Relaxed structures from a DFT study of interstitial Ru in CaF2 (Fm-3m)

They can include metastable forms and reference structures, such as a clean host or a free molecule. Learned potentials proposed many of the starting structures, and made any amorphous part.

A periodic cell (Ca20F40Ru, charge -2), relaxed in r2SCAN:
61
Lattice="-2.7192 5.4383 8.1575 8.1575 5.4383 2.7192 -8.1575 5.4383 -2.7192" pbc="T T T"
F -4.126 6.703 -1.369
F -6.861 6.785 -1.395
Ca -2.536 8.121 -0.052
Ca -5.429 5.462 -0.019
Ca 0.003 5.474 0.026
Ca -2.741 2.78 0.076
F -1.366 4.077 1.347
F -6.787 6.813 1.314
F -4.068 6.81 1.331
F -4.097 4.118 1.361
F 1.328 4.073 1.374
F 1.384 6.744 1.404
F -4.077 9.566 1.409
F 1.409 9.609 1.373
F 3.927 3.884 1.54
F -1.381 6.709 1.457
F 3.941 6.933 1.474
F -1.438 9.591 1.484
Ca -5.408 8.196 2.638
Ca 0.01 8.182 2.611
Ca -0.018 2.701 2.69
Ca -2.702 5.421 2.746
Ca 2.737 5.418 2.734
Ca -2.737 10.907 2.755
F -9.42 9.592 3.937
F -1.28 4.11 4.013
F 1.376 6.809 4.042
F -3.938 6.92 3.969
F 1.379 9.53 3.97
F 1.382 4.075 4.055
F -1.309 6.849 4.073
F 4.067 6.821 4.106
F 6.751 6.804 4.118
F -6.784 9.46 4.057
F -4.072 9.492 4.098
F -1.339 9.54 4.091
F -4.079 12.144 4.077
F -1.357 12.26 4.091
Ca 0.02 5.455 5.371
Ca -5.478 10.848 5.422
Ca 0.01 10.872 5.381
Ca 2.698 8.125 5.477
Ca -2.622 8.217 5.463
Ca -2.792 13.538 5.622
F 1.009 9.228 6.473
F 4.27 9.33 6.67
F 1.296 12.322 6.677
F 1.353 6.666 6.755
F -1.332 6.773 6.764
F -6.829 9.486 6.777
F -4.144 9.465 6.779
F -4.118 11.967 6.796
F -1.287 12.12 6.766
F -1.456 9.527 6.86
F -3.91 7.001 6.981
F -2.842 13.738 8.014
Ca -0.009 8.09 8.149
Ca -0.187 13.639 8.12
Ca -2.81 16.14 8.066
Ca 2.775 11.697 8.226
Ru 2.847 9.388 8.299

A periodic cell (Ca20F40Ru, charge -2), relaxed in r2SCAN:
61
Lattice="-2.7192 5.4383 8.1575 8.1575 5.4383 2.7192 -8.1575 5.4383 -2.7192" pbc="T T T"
Ca -7.998 5.47 -2.635
F -3.975 3.969 -1.272
F -3.996 6.843 -1.326
F -6.815 7.04 -1.303
Ca -5.511 5.443 -0.161
Ca -2.698 2.664 0.03
Ca -2.713 8.145 -0.005
F -1.485 6.648 1.231
F 1.526 6.587 1.208
F -1.511 9.69 1.169
F -4.058 4.008 1.363
F 4.049 4.046 1.378
F -1.361 4.08 1.362
F 1.321 4.115 1.446
F -4.125 6.76 1.358
F 4.104 6.757 1.42
F -6.823 6.86 1.418
F -4.095 9.452 1.39
Ru 0.089 9.633 2.628
Ca -2.82 5.372 2.697
Ca 0.044 7.321 2.68
Ca -5.476 8.105 2.722
Ca -2.694 10.885 2.749
Ca -0.03 2.728 2.767
Ca 2.781 5.351 2.753
F -9.676 9.412 3.994
F -6.808 9.406 4.041
F -1.391 4.124 4.071
F 1.326 4.082 4.125
F -4.143 6.744 4.077
F 4.09 6.755 4.103
F 6.785 6.87 4.083
F -4.218 9.458 4.069
F -4.136 12.187 4.076
F -1.413 12.371 4.087
F 1.457 6.636 4.226
F -1.502 6.688 4.155
F 1.511 9.676 4.248
F -1.777 9.874 4.518
Ca -2.788 8.134 5.439
Ca 2.715 8.145 5.438
Ca -5.551 10.817 5.442
Ca -2.801 13.549 5.427
Ca -0.022 10.92 5.464
Ca -0.057 5.365 5.627
F -8.347 10.682 5.605
F -1.405 6.876 6.741
F -4.08 6.747 6.806
F 1.381 6.812 6.791
F -4.079 9.468 6.789
F 1.367 9.493 6.846
F 4.043 9.484 6.785
F -4.098 12.161 6.762
F -1.406 12.235 6.784
F -1.297 9.469 6.93
F 1.308 12.227 6.881
Ca -2.705 10.791 8.072
Ca 0.016 8.086 8.171
Ca 2.678 10.864 8.189
Ca -0.096 13.733 8.241
F 3.999 9.456 9.448

A periodic cell (Ca20F40Ru, charge -2, atomic moments summing to 1.7 μB), relaxed in r2SCAN:
61
Lattice="-2.7192 5.4383 8.1575 8.1575 5.4383 2.7192 -8.1575 5.4383 -2.7192" pbc="T T T"
F -6.881 6.777 -1.404
Ca -5.468 5.465 -0.035
Ca -0.02 5.464 0.003
Ca -2.61 8.093 0.032
Ca -2.759 2.779 0.077
F -1.401 4.075 1.346
F 1.236 4.093 1.334
F -4.147 4.152 1.251
F -6.796 6.802 1.319
F -4.091 6.804 1.334
F 1.354 6.769 1.382
F 3.921 6.921 1.448
F 1.37 9.583 1.398
F -1.371 6.711 1.457
F -4.066 9.592 1.456
F -1.435 9.574 1.515
F 3.69 3.71 1.711
Ca -5.415 8.218 2.623
Ca -0.006 8.175 2.641
Ca -0.025 2.709 2.681
Ca -2.699 5.405 2.743
Ca 2.721 5.423 2.728
Ca -2.733 10.915 2.758
F -3.96 6.912 3.946
F -1.201 4.141 4.029
F 1.392 4.078 4.037
F 1.373 6.82 4.044
F -6.768 9.528 4.022
F -9.387 9.597 3.953
F 4.059 6.828 4.097
F 6.752 6.795 4.096
F -1.316 6.859 4.084
F -4.069 9.46 4.12
F -1.337 9.546 4.112
F 1.348 9.508 4.068
F -4.118 12.073 4.085
F -1.331 12.242 4.088
Ca 0.034 5.475 5.386
Ca -5.478 10.841 5.423
Ca 0.024 10.869 5.415
Ca 2.725 8.144 5.465
Ca -2.632 8.208 5.458
Ca -2.696 13.516 5.536
F 4.54 9.051 6.348
F -6.828 9.455 6.726
F 1.271 12.39 6.676
F -1.353 6.778 6.777
F 1.329 6.794 6.753
F -4.099 9.478 6.798
F -1.35 9.51 6.817
F 1.295 9.521 6.76
F -4.137 11.978 6.796
F -6.859 12.084 6.755
F -1.296 12.116 6.783
F -3.957 7.02 6.943
F -2.942 13.817 7.905
Ca -2.841 16.149 8.048
Ca -0.188 13.654 8.126
Ca -0.028 8.1 8.173
Ca 2.75 11.693 8.193
Ru 2.995 9.316 8.438

A periodic cell (Ca20F40Ru, charge -2), relaxed in r2SCAN:
61
Lattice="-2.7192 5.4383 8.1575 8.1575 5.4383 2.7192 -8.1575 5.4383 -2.7192" pbc="T T T"
F -6.888 6.799 -1.41
Ca -2.758 7.883 -0.337
Ca -5.571 5.367 -0.086
Ca -2.786 2.683 -0.009
F -4.478 8.992 0.766
F -4.136 6.553 1.232
F -1.328 6.664 1.241
F 1.378 9.426 1.222
F -4.159 4.009 1.275
F -1.389 4.134 1.326
F -6.782 6.809 1.317
F 1.357 6.763 1.321
F 1.358 4.071 1.376
Ru -2.53 9.551 1.385
F -0.72 10.314 2.175
Ca -2.754 5.48 2.621
Ca -5.348 8.149 2.628
Ca -0.191 8.189 2.619
Ca 0.018 2.777 2.702
Ca 2.77 5.431 2.679
Ca 7.917 5.402 2.767
Ca -2.708 11.241 3.031
F -1.42 4.157 4.02
F -4.118 6.801 4.042
F 1.265 6.811 4.009
F -9.558 9.522 4.029
F -6.865 9.505 4.025
F 1.268 9.509 4.011
F 1.29 4.139 4.109
F -1.426 6.826 4.054
F 3.938 6.842 4.121
F 6.724 7.097 4.124
F -4.213 9.582 4.112
F -4.272 12.409 4.158
F -1.232 12.454 4.219
F -1.5 9.64 4.4
Ca -0.079 5.464 5.391
Ca -2.8 8.167 5.401
Ca 2.611 8.186 5.359
Ca -5.532 10.822 5.384
Ca 0.001 10.904 5.411
Ca -2.724 13.668 5.407
F -6.973 12.075 6.62
F -4 12.088 6.647
F -4.152 6.797 6.749
F 1.264 6.793 6.711
F -6.828 9.456 6.746
F 1.307 9.525 6.67
F 4.04 9.569 6.663
F 1.365 12.246 6.745
F -1.464 6.782 6.755
F -4.141 9.473 6.795
F -1.366 12.225 6.796
F -1.391 9.489 6.885
Ca -0.091 8.112 8.099
Ca -2.714 10.834 8.137
Ca 2.691 10.858 8.105
Ca -0.031 13.571 8.098
F 1.322 9.46 9.214
F 4.072 9.476 9.295
F 1.32 12.223 9.455

A periodic cell (Ca20F40Ru, charge -4), relaxed in r2SCAN:
61
Lattice="-2.7192 5.4383 8.1575 8.1575 5.4383 2.7192 -8.1575 5.4383 -2.7192" pbc="T T T"
F -6.916 6.844 -1.398
Ca -2.638 8.154 -0.052
Ca -5.495 5.556 -0.045
Ca -0.035 5.58 0.032
Ca -2.78 2.797 0.124
F -4.253 4.165 1.272
F -1.401 4.155 1.285
F -6.787 6.893 1.335
F 1.421 9.657 1.298
F 1.213 4.211 1.355
F -4.06 6.764 1.364
F 1.403 6.8 1.409
F 3.952 6.962 1.447
F -1.431 6.746 1.527
F -1.384 9.647 1.508
F -3.966 9.653 1.558
F 3.265 3.195 2.268
Ca -5.365 8.225 2.603
Ca 0.009 8.204 2.624
Ca -0.031 2.797 2.695
Ca 2.803 5.371 2.694
Ca -2.788 5.321 2.783
Ca -2.661 11.023 2.78
F -9.461 9.608 3.867
F 1.252 9.666 3.874
F -1.107 4.348 3.961
F 1.433 6.886 4.034
F -3.901 6.953 3.97
F 1.439 4.167 4.11
F 4.066 6.784 4.07
F 6.788 6.845 4.086
F -1.274 6.961 4.139
F -6.817 9.46 4.051
F -1.4 9.61 4.134
F -1.246 12.288 4.123
F -4.105 9.427 4.163
F -4.087 11.976 4.174
Ca 0.073 5.555 5.397
Ca -5.482 10.764 5.444
Ca 0.032 10.875 5.426
Ca -2.615 8.242 5.503
Ca -2.931 13.597 5.51
Ca 2.858 8.127 5.582
F 5.129 8.496 5.844
F 0.943 9.062 6.328
F -6.854 11.994 6.697
F -1.328 12.166 6.73
F 1.301 12.358 6.676
F 1.426 6.647 6.778
F -1.308 6.805 6.82
F -6.84 9.434 6.765
F -4.129 9.478 6.822
F -4.196 11.994 6.826
F -1.452 9.586 6.895
F -3.933 7.015 6.965
F -2.861 13.727 8.018
Ca -2.83 16.149 8.029
Ca -0.202 13.653 8.079
Ca 0.051 8.159 8.237
Ca 2.78 11.625 8.194
Ru 2.797 9.346 8.288

A periodic cell (Ca20F40Ru, charge -4, atomic moments summing to 1.3 μB), relaxed in r2SCAN:
61
Lattice="-2.7192 5.4383 8.1575 8.1575 5.4383 2.7192 -8.1575 5.4383 -2.7192" pbc="T T T"
F -6.942 6.757 -1.413
F -5.206 8.336 -0.171
Ca -2.763 8.073 -0.088
Ca -5.507 5.557 -0.028
Ca -0.047 5.557 0.02
Ca -2.777 2.802 0.201
F -4.276 4.135 1.242
F -1.368 4.212 1.34
F 1.224 4.167 1.303
F 1.416 9.551 1.331
F -4.026 6.669 1.402
F 1.363 6.813 1.355
F -6.83 6.864 1.372
F -1.398 6.831 1.467
F 3.948 7.038 1.492
F -3.833 9.562 1.456
F -1.231 9.729 1.61
Ca -5.35 8.236 2.497
Ca 2.889 5.264 2.578
Ca 0.002 2.784 2.719
Ca 0.018 8.19 2.704
Ca -2.657 11.003 2.777
Ca -2.804 5.3 2.853
F -3.921 7.047 3.95
F 1.272 9.662 3.944
F 1.404 6.907 4.042
F -6.725 9.447 4.016
F -9.351 9.681 4.026
F -1.182 4.175 4.138
F 1.414 4.24 4.086
F 4.041 6.681 4.055
F -1.324 6.842 4.109
F 6.807 6.877 4.093
F -4.045 9.505 4.09
F -1.249 12.235 4.137
F -1.36 9.55 4.167
F -4.062 12.038 4.184
Ca 0.082 5.552 5.412
Ca -5.448 10.773 5.422
Ca -2.792 13.614 5.399
Ca 2.848 8.113 5.52
Ca -2.621 8.237 5.491
Ca 0.024 10.868 5.482
F 5.192 8.407 5.673
F 0.979 9.083 6.418
F -6.826 12 6.705
F 1.275 12.39 6.668
F 1.442 6.64 6.777
F -1.287 6.875 6.802
F -4.132 9.448 6.822
F -6.802 9.48 6.757
F -4.18 11.992 6.804
F -1.367 12.27 6.777
F -1.464 9.636 6.854
F -3.924 6.996 6.979
F -3.245 14.065 7.653
Ca -0.097 13.67 8.112
Ca -2.774 16.224 8.097
Ru 2.673 9.444 8.186
Ca 2.765 11.752 8.19
Ca 0.04 8.143 8.297

A periodic cell (Ca20F40Ru, charge -3, atomic moments summing to 0.9 μB), relaxed in r2SCAN:
61
Lattice="-2.7192 5.4383 8.1575 8.1575 5.4383 2.7192 -8.1575 5.4383 -2.7192" pbc="T T T"
F -4.147 4.029 -1.366
F -4.167 6.685 -1.384
F -6.895 6.829 -1.371
Ca -5.505 5.503 -0.02
Ca -0.042 5.524 0.038
Ca -2.576 8.127 -0.037
Ca -2.786 2.801 0.167
F -1.366 4.132 1.325
F -4.217 4.226 1.296
F -6.804 6.856 1.332
F -4.107 6.853 1.294
F 1.272 4.106 1.384
F 1.359 6.774 1.417
F 3.949 6.922 1.445
F -4.06 9.587 1.43
F 1.369 9.619 1.365
F -1.448 6.72 1.518
F -1.459 9.601 1.492
F 3.838 3.845 1.582
Ca -5.407 8.224 2.627
Ca -0.027 8.188 2.649
Ca -0.103 2.735 2.709
Ca 2.72 5.435 2.73
Ca -2.765 5.301 2.838
Ca -2.746 10.969 2.767
F -3.907 6.999 3.912
F -9.396 9.59 3.962
F 1.314 9.562 3.986
F 1.41 4.106 4.064
F -1.155 4.217 4.088
F 4.02 6.779 4.071
F 6.75 6.791 4.099
F -1.3 6.885 4.139
F 1.384 6.854 4.074
F -6.786 9.476 4.066
F -4.093 9.473 4.129
F -1.374 9.553 4.115
F -1.289 12.199 4.123
F -4.142 11.989 4.167
Ca 0.056 5.508 5.421
Ca 0.028 10.854 5.421
Ca -2.637 8.235 5.483
Ca -5.512 10.813 5.464
Ca -2.756 13.526 5.482
Ca 2.825 8.147 5.563
F 5.12 8.461 5.807
F 1.035 9.218 6.534
F 1.281 12.353 6.684
F 1.357 6.692 6.807
F -1.345 6.787 6.802
F -4.165 9.486 6.815
F -4.173 11.993 6.819
F -1.303 12.128 6.778
F -1.463 9.549 6.877
F -3.94 7.053 7.004
F -2.891 13.739 7.995
Ca -2.842 16.13 8.014
Ca -0.195 13.644 8.13
Ca -0.037 8.107 8.179
Ca 2.826 11.75 8.182
Ru 2.94 9.439 8.278

A periodic cell (Ca20F40Ru, charge -1, atomic moments summing to 1 μB), relaxed in r2SCAN:
61
Lattice="-2.7192 5.4383 8.1575 8.1575 5.4383 2.7192 -8.1575 5.4383 -2.7192" pbc="T T T"
Ca -8.118 5.431 -2.663
F -4.096 6.687 -1.328
F -6.795 6.79 -1.337
Ca -5.418 5.418 0.001
Ca 0.006 5.416 0.034
Ca -2.672 8.089 0.009
Ca -2.725 2.755 0.093
F -6.77 6.8 1.338
F 1.371 9.511 1.345
F -4.077 4.089 1.355
F -1.352 4.071 1.385
F 1.328 4.07 1.386
F -4.062 6.774 1.363
F -1.339 6.775 1.405
F 1.348 6.79 1.367
F -4.047 9.529 1.397
F 3.965 6.899 1.483
F -1.356 9.53 1.503
F 3.909 3.883 1.559
Ca 0.017 2.707 2.733
Ca -2.675 5.421 2.729
Ca 2.712 5.423 2.737
Ca -5.398 8.193 2.653
Ca 0.018 8.155 2.733
Ca -2.707 10.858 2.747
F -3.93 6.898 3.981
F -9.392 9.544 4.043
F 1.39 9.527 3.971
F -1.294 4.069 4.078
F 1.387 4.071 4.079
F -1.311 6.79 4.1
F 1.375 6.777 4.063
F 4.095 6.776 4.104
F 6.801 6.801 4.129
F -6.725 9.455 4.088
F -4.044 9.481 4.112
F -1.335 9.511 4.123
F -4.028 12.13 4.074
F -1.33 12.226 4.084
Ca 0.031 5.416 5.431
Ca -0.008 10.871 5.411
Ca 2.71 8.091 5.462
Ca -2.623 8.197 5.478
Ca -5.421 10.874 5.452
Ca -2.709 13.527 5.476
F 0.977 9.178 6.409
F 4.277 9.335 6.639
F 1.267 12.325 6.674
F 1.366 6.633 6.779
F -1.332 6.774 6.8
F -6.797 9.479 6.794
F -4.115 9.452 6.816
F -4.05 12.062 6.843
F -1.351 12.212 6.822
F -1.442 9.541 6.86
F -3.949 6.888 6.95
F -3.632 14.582 7.24
Ca 0.026 8.09 8.148
Ca -0.062 13.635 8.145
Ru 2.74 9.295 8.186
Ca 2.738 11.661 8.172

A periodic cell (Ca39F78Ru, charge +2, atomic moments summing to 2 μB), relaxed in r2SCAN:
118
Lattice="-8.1575 5.4383 8.1575 -8.1575 -8.1575 5.4383 8.1575 5.4383 8.1575" pbc="T T T"
F -1.35 -1.369 1.356
Ca -2.69 -0.038 2.694
F -4.078 -4.114 4.076
F -4.045 -1.415 4.066
F -1.35 -1.375 4.082
F -4.052 1.326 4.089
F -1.314 1.323 4.059
F 1.374 1.365 4.077
Ca -2.691 -2.759 5.439
Ca -5.353 -0.213 5.444
Ca 0.04 -0.032 5.431
Ca -2.505 2.633 5.439
Ru -5.439 2.72 5.439
Ca 2.719 2.719 5.438
Ca -5.444 -5.41 5.458
F -6.636 1.53 6.71
F -4.242 3.912 6.699
F -6.798 -6.782 6.797
F -4.084 -4.074 6.804
F -6.795 -4.042 6.801
F -4.044 -1.403 6.824
F -1.355 -1.364 6.791
F -6.794 -1.3 6.819
F -4.054 1.334 6.799
F -1.314 1.32 6.816
F 1.375 1.357 6.792
F -6.826 4.115 6.785
F -1.418 4.07 6.814
F 1.329 4.069 6.796
F 4.064 4.072 6.8
Ca -8.139 -5.43 8.14
Ca 2.713 5.4 8.142
Ca -5.444 -2.73 8.194
Ca -8.186 -0.027 8.201
Ca -2.693 -0.027 8.191
Ca 0.02 2.708 8.173
Ca -5.436 2.721 8.399
F -9.572 -4.082 9.506
F -6.829 -4.08 9.526
F -4.093 -4.074 9.523
F -9.53 -1.374 9.519
F -6.813 -1.363 9.534
F -1.362 -1.356 9.526
F -4.096 -1.346 9.526
F -9.526 1.349 9.519
F -6.821 1.34 9.506
F -1.369 1.374 9.52
F 1.366 1.357 9.511
F -6.806 4.099 9.537
F -4.054 4.107 9.502
F -1.357 4.079 9.514
F 1.36 4.069 9.525
F 4.079 4.065 9.519
F -4.071 1.353 9.554
Ca -0.025 5.404 10.847
Ca -8.161 -2.72 10.887
Ca -2.759 -2.687 10.885
Ca -10.878 -0.008 10.876
Ca -5.446 -0.022 10.909
Ca -0.027 0.041 10.878
Ca -8.178 2.715 10.893
Ca -2.701 2.723 10.9
Ca 2.725 2.692 10.857
Ca -5.432 5.476 10.892
F -12.248 -1.414 12.245
F -9.53 -1.371 12.233
F -1.367 -1.344 12.234
F -9.52 1.339 12.229
F -6.799 1.359 12.223
F -1.357 1.38 12.245
F 1.359 1.398 12.239
F -6.781 4.076 12.22
F -4.065 4.092 12.217
F -1.346 4.091 12.24
F 1.371 4.135 12.228
F -4.05 6.808 12.236
F -1.302 6.808 12.22
F -6.809 -1.372 12.257
F -4.093 -1.358 12.253
F -4.077 1.36 12.251
F 1.523 6.967 12.337
Ca -10.852 -2.685 13.626
Ca -0.027 -2.681 13.622
Ca -8.174 -0.003 13.573
Ca -2.698 0.004 13.581
Ca -5.429 2.742 13.565
Ca 0.001 2.728 13.597
Ca -2.715 5.439 13.586
Ca -0.214 8.244 13.596
F -4.07 -1.381 14.935
F -12.237 -1.349 14.947
F -6.804 1.368 14.92
F -6.781 4.067 14.947
F -4.063 4.083 14.941
F -4.048 6.799 14.946
F -9.519 -1.36 14.959
F -6.822 -1.387 14.972
F -1.367 -1.349 14.963
F -9.508 1.344 14.953
F -4.053 1.38 14.969
F -1.35 1.371 14.954
F -1.345 4.093 14.956
F -1.306 6.801 14.966
F -1.406 9.552 14.978
Ca -5.439 -0.001 16.075
Ca -10.896 0.012 16.3
Ca -8.182 2.747 16.283
Ca -2.689 2.747 16.273
Ca -5.433 5.451 16.28
Ca -2.737 8.15 16.333
F -6.832 4.125 17.649
F -9.563 1.4 17.658
F -6.822 1.387 17.675
F -4.083 4.022 17.654
F -4.082 6.764 17.671
F -4.241 1.191 17.765
Ca -5.524 2.934 19.028
F -6.831 4.135 20.407

A periodic cell (Ca39F78Ru, charge +4), relaxed in r2SCAN:
118
Lattice="-8.1575 5.4383 8.1575 -8.1575 -8.1575 5.4383 8.1575 5.4383 8.1575" pbc="T T T"
F -1.344 -1.376 1.34
Ca -2.656 -0.089 2.653
F -1.41 1.327 4.05
F -4.079 -4.079 4.08
F -1.354 -1.372 4.069
F -4.055 -1.326 4.056
F 1.335 1.378 4.072
F -4.264 1.539 4.27
Ca -2.702 -2.734 5.43
Ca -5.436 -0.322 5.449
Ca 0.025 -0.024 5.406
Ru -5.437 2.718 5.438
Ca -2.397 2.72 5.438
Ca 2.72 2.719 5.437
Ca -5.442 -5.386 5.473
F -6.611 1.553 6.621
F -4.262 1.555 6.621
F -6.611 3.899 6.606
F -4.261 3.899 6.604
F -6.801 -6.758 6.795
F -6.791 -4.022 6.805
F -4.09 -4.025 6.806
F -6.823 -1.303 6.846
F -4.052 -1.305 6.847
F -1.371 -1.34 6.782
F -1.406 1.327 6.829
F 1.337 1.35 6.782
F -1.408 4.11 6.83
F 1.336 4.058 6.803
F 4.105 4.06 6.803
Ca -8.135 -5.407 8.134
Ca 2.718 5.364 8.147
Ca -5.44 -2.726 8.225
Ca -8.218 -0.066 8.245
Ca -2.66 -0.064 8.244
Ca 0.023 2.687 8.181
Ca -5.434 2.725 8.481
F -6.821 -4.072 9.536
F -4.056 -4.07 9.531
F -9.565 -4.045 9.488
F -9.532 -1.378 9.536
F -1.347 -1.378 9.532
F -9.523 1.347 9.529
F -6.818 1.336 9.489
F -4.055 1.336 9.489
F -1.355 1.348 9.531
F 1.369 1.305 9.507
F 1.355 4.036 9.524
F 4.084 4.038 9.519
F -6.819 4.127 9.461
F -4.054 4.129 9.464
F -1.376 4.061 9.498
F -6.798 -1.351 9.56
F -4.076 -1.354 9.56
Ca 2.723 2.667 10.84
Ca -0.062 5.349 10.811
Ca -8.132 -2.696 10.908
Ca -2.743 -2.696 10.907
Ca -10.859 0.016 10.889
Ca -5.437 -0.038 10.936
Ca -0.017 0.015 10.884
Ca -8.181 2.709 10.891
Ca -2.696 2.708 10.897
Ca -5.436 5.511 10.886
F -9.51 -1.347 12.244
F -1.364 -1.347 12.244
F -9.521 1.363 12.237
F -6.799 1.361 12.234
F -4.077 1.357 12.241
F -1.357 1.356 12.235
F 1.36 1.36 12.234
F -6.791 4.089 12.176
F -4.086 4.088 12.176
F -1.366 4.067 12.229
F 1.34 4.11 12.21
F -4.054 6.818 12.229
F -1.311 6.765 12.205
F -12.215 -1.393 12.262
F -6.79 -1.37 12.296
F -4.084 -1.371 12.296
F 1.543 6.976 12.43
Ca -5.439 2.758 13.537
Ca -8.18 0.011 13.576
Ca -2.695 0.009 13.581
Ca -0.018 2.702 13.583
Ca -2.744 5.414 13.565
Ca -0.322 8.157 13.595
Ca -10.813 -2.631 13.661
Ca -0.06 -2.631 13.661
F -12.23 -1.316 14.947
F -9.522 1.371 14.941
F -1.353 1.371 14.943
F -6.799 4.073 14.912
F -4.077 4.069 14.914
F -1.343 4.095 14.938
F -4.054 6.79 14.934
F -6.82 -1.41 15.009
F -4.056 -1.41 15.01
F -9.499 -1.342 14.975
F -1.372 -1.345 14.974
F -6.819 1.384 14.985
F -4.056 1.382 14.985
F -1.31 6.764 14.985
F -1.308 9.549 14.985
Ca -5.44 -0.007 15.992
Ca -8.216 2.784 16.228
Ca -2.657 2.784 16.228
Ca -5.436 5.445 16.247
Ca -10.898 0.032 16.291
Ca -2.741 8.125 16.336
F -9.471 1.393 17.645
F -6.823 4.022 17.626
F -4.053 4.022 17.625
F -4.086 6.742 17.667
F -6.614 1.162 17.852
F -4.265 1.165 17.851
Ca -5.439 3.04 19.024
F -6.82 4.046 20.415

A periodic cell (Ca39F78Ru, atomic moments summing to 2 μB), relaxed in r2SCAN:
118
Lattice="-8.1575 5.4383 8.1575 -8.1575 -8.1575 5.4383 8.1575 5.4383 8.1575" pbc="T T T"
F -1.341 -1.398 1.346
Ca -2.663 -0.068 2.668
F -3.915 1.191 3.931
F -4.075 -4.101 4.078
F -4.054 -1.445 4.056
F -1.337 -1.385 4.087
F -1.273 1.333 4.064
F 1.386 1.363 4.089
Ca -2.704 -2.744 5.44
Ca -5.389 -0.092 5.392
Ca 0.026 -0.016 5.442
Ru -5.438 2.719 5.439
Ca -2.623 2.67 5.393
Ca 2.72 2.718 5.438
Ca -5.436 -5.416 5.452
F -6.791 -6.775 6.818
F -6.792 -4.06 6.798
F -4.074 -4.077 6.807
F -6.792 -1.353 6.792
F -4.057 -1.383 6.792
F -1.352 -1.367 6.798
F -4.044 1.326 6.803
F -1.333 1.338 6.796
F -6.836 1.368 6.839
F 1.367 1.356 6.803
F -4.077 4.113 6.831
F -1.357 4.069 6.791
F 1.348 4.07 6.788
F 4.054 4.073 6.789
F -6.96 4.247 6.945
Ca 2.714 5.42 8.135
Ca -8.136 -5.425 8.157
Ca -5.436 -2.713 8.16
Ca -8.164 -0.007 8.164
Ca -2.714 -0.004 8.162
Ca 0.001 2.717 8.155
Ca -5.482 2.768 8.25
F -9.489 -4.078 9.501
F -6.789 -4.072 9.519
F -4.084 -4.074 9.515
F -9.521 -1.367 9.521
F -6.801 -1.358 9.513
F -1.365 -1.352 9.517
F -4.087 -1.348 9.507
F -9.523 1.347 9.524
F -6.814 1.359 9.543
F -4.086 1.371 9.518
F -1.369 1.369 9.513
F 1.357 1.359 9.508
F -4.078 4.1 9.543
F -1.361 4.079 9.511
F 1.356 4.072 9.511
F 4.072 4.056 9.497
F -6.812 4.106 9.594
Ca -8.155 -2.719 10.877
Ca -2.743 -2.703 10.874
Ca -10.877 -0.01 10.88
Ca -5.443 0.001 10.875
Ca -0.014 0.025 10.875
Ca -8.157 2.706 10.896
Ca -2.721 2.727 10.877
Ca 2.718 2.697 10.863
Ca -0.008 5.432 10.871
Ca -5.432 5.455 10.899
F -9.517 -1.369 12.237
F -6.803 -1.362 12.228
F -4.094 -1.353 12.214
F -1.38 -1.335 12.229
F -9.514 1.339 12.243
F -6.793 1.354 12.247
F -4.082 1.364 12.228
F -1.362 1.378 12.231
F 1.357 1.382 12.237
F -4.073 4.081 12.246
F -1.36 4.087 12.235
F 1.364 4.065 12.215
F -4.067 6.804 12.244
F -1.361 6.807 12.243
F 1.357 6.763 12.204
F -12.241 -1.346 12.257
F 1.336 -1.274 12.258
F -6.782 4.071 12.259
Ca -10.869 -2.713 13.602
Ca -0.054 -2.651 13.648
Ca -8.155 -0.008 13.597
Ca -2.718 0.012 13.578
Ca -5.433 2.718 13.599
Ca 0.002 2.728 13.594
Ca -2.72 5.437 13.596
Ca -0.095 8.206 13.642
F -6.798 -1.382 14.929
F -4.063 -1.388 14.878
F -4.061 1.36 14.93
F -1.352 1.371 14.95
F -12.232 -1.354 14.961
F -9.515 -1.359 14.962
F -1.375 -1.321 14.972
F -9.507 1.349 14.959
F -6.789 1.348 14.953
F -6.789 4.067 14.964
F -4.073 4.076 14.961
F -1.353 4.085 14.954
F -4.084 6.79 14.953
F -1.386 6.796 14.972
F -1.444 9.543 14.972
Ca -5.394 -0.049 16.222
Ca -10.877 0.002 16.318
Ca -8.162 2.723 16.31
Ca -2.711 2.725 16.309
Ca -5.439 5.432 16.313
Ca -2.738 8.144 16.317
F -4.037 1.349 17.633
F -9.543 1.381 17.676
F -6.83 1.393 17.669
F -6.818 4.102 17.679
F -4.086 4.071 17.679
F -4.083 6.78 17.675
Ca -5.488 2.811 19.079
